Relaxed structures: H2MnO2

In H2MnO2, every Mn atom was replaced by Mg, Co or Ni. Each began in the structure of H2MnO2, and the atoms and the lattice relaxed within its symmetry.

H2MnO2 (C2/m), spin-polarized, relaxed in rVV10:
{"group": "C2/m", "cell": {"a": 5.781, "b": 3.352, "c": 4.646, "beta": 90.21}, "sites": [["H", "4i", 0.1664, 0.5, 0.4419], ["Mn", "2a", 0, 0, 0], ["O", "4i", 0.1664, 0.5, 0.2317]]}

H2MnO2 (C2/m), spin-polarized, relaxed in r2SCAN+rVV10:
{"group": "C2/m", "cell": {"a": 5.709, "b": 3.305, "c": 4.586, "beta": 90.15}, "sites": [["H", "4i", 0.1665, 0.5, 0.4445], ["Mn", "2a", 0, 0, 0], ["O", "4i", 0.1665, 0.5, 0.234]]}

H2MgO2 (P-3m1), relaxed in rVV10:
{"group": "P-3m1", "cell": {"a": 3.178, "c": 4.68}, "sites": [["H", "2d", "1/3", "2/3", 0.5695], ["Mg", "1a", 0, 0, 0], ["O", "2d", "1/3", "2/3", 0.7771]]}

H2CoO2 (C2/m), spin-polarized, relaxed in rVV10:
{"group": "C2/m", "cell": {"a": 5.669, "b": 3.153, "c": 4.578, "beta": 90.96}, "sites": [["Co", "2a", 0, 0, 0], ["H", "4i", 0.1619, 0.5, 0.4406], ["O", "4i", 0.1662, 0.5, 0.2273]]}

H2NiO2 (C2/m), spin-polarized, relaxed in rVV10:
{"group": "C2/m", "cell": {"a": 5.548, "b": 3.177, "c": 4.489, "beta": 90.01}, "sites": [["H", "4i", 0.1662, 0.5, 0.5601], ["Ni", "2a", 0, 0, 0], ["O", "4i", 0.1684, 0.5, 0.7777]]}

H2NiO2 (C2/m), spin-polarized, relaxed in r2SCAN+rVV10:
{"group": "C2/m", "cell": {"a": 5.417, "b": 3.114, "c": 4.448, "beta": 90.02}, "sites": [["H", "4i", 0.1663, 0.5, 0.5577], ["Ni", "2a", 0, 0, 0], ["O", "4i", 0.1675, 0.5, 0.7747]]}

H2MgO2 (C2/m), held on the lattice of H2MnO2, relaxed in rVV10:
{"group": "C2/m", "cell": {"a": 5.781, "b": 3.351, "c": 4.646, "beta": 90.21}, "sites": [["H", "4i", 0.1676, 0.5, 0.4265], ["Mg", "2a", 0, 0, 0], ["O", "4i", 0.1673, 0.5, 0.2169]]}
